Computed properties of Fe3PtPd2Ni2 (Amm2)

The starting structure is that of NiFe (P4/mmm), with 1/4 of the Fe replaced by Pt and 1/2 of the Ni replaced by Pd in one ordered arrangement.

VASP relaxed the cell in PBEsol, with PBE PAW potentials (Fe, Ni, Pd, Pt), a 450 eV cutoff, Gaussian smearing of 0.1 eV. That geometry also served for r2SCAN (VASP) and EV93 (VASP). A copy was also relaxed with the machine-learned potential PET-OMat-S.

Computing times, on virtual CPUs of a shared AMD EPYC server
Method | k-points | One run
PBEsol (VASP) | 14×8×8 | not given
EV93 (VASP) | 14×8×8 | not given
r2SCAN (VASP) | 14×8×8 | not given
PET-OMat-S | n/a | under 1 s on 1 CPU
PBEsol+DMFT (w2dynamics) | 14×8×8 | 16 min on 16 CPUs
One run is the wall time to compute the 8-atom cell from scratch, at fixed geometry with those k-points, plus any analysis of its bands, orbitals and charges, which differs between methods. DMFT's k-points and times are for primitive cells, which can have fewer atoms, and one run covers its bands and all the iterations of its loop.

EV93 is Engel and Vosko's GGA, whose exchange was fitted to atoms' potentials and not to energies. The density of states is a broadened average over interpolated bands, and can be 20% or more from the value at the Fermi level itself. The spins were started parallel, and another order may lie lower.

{"space_group": "Amm2 (No. 38)", "abc_angstrom": [2.632, 14.768, 5.194], "angles": [90, 90, 90], "sites": [["Fe", "2a", 0, 0, 0.496], ["Fe", "4d", 0, 0.2481, 0.4966], ["Ni", "4e", 0.5, 0.1319, 0.2479], ["Pd", "4e", 0.5, 0.3726, 0.2452], ["Pt", "2a", 0, 0, 0.0246]]}

At 0 K, PET-OMat-S finds no imaginary vibration in a supercell of 32 atoms.

Formation energy (eV/atom): PBEsol gives −0.032, PET-OMat-S gives −0.058
Spin moment per atom (μB): PBEsol gives 1.35, r2SCAN gives 1.44, EV93 gives 1.37
Volume per atom (Å³): PBEsol gives 12.62, PET-OMat-S gives 13.15
Bulk modulus (GPa): PET-OMat-S gives 158
Density of states at E_F (states/eV per atom): PBEsol gives 0.81, r2SCAN gives 0.60, EV93 gives 0.73

It has no band gap in PBEsol, and the states at the Fermi level are mainly Fe d and Ni d. Dynamical mean-field theory (PBEsol+DMFT in w2dynamics; U = 6.6 eV and J = 0.82 eV on Fe d; U = 8.5 eV and J = 0.93 eV on Ni d; U = 5.1 eV and J = 0.7 eV on Pd d) describes the paramagnet at 600 K. Such results depend on U and J. The paramagnet is a bad metal, in which d electrons of Fe scatter too strongly to form quasiparticles, so it has no mass enhancement. It has unscreened d moments of up to 2.7 μB.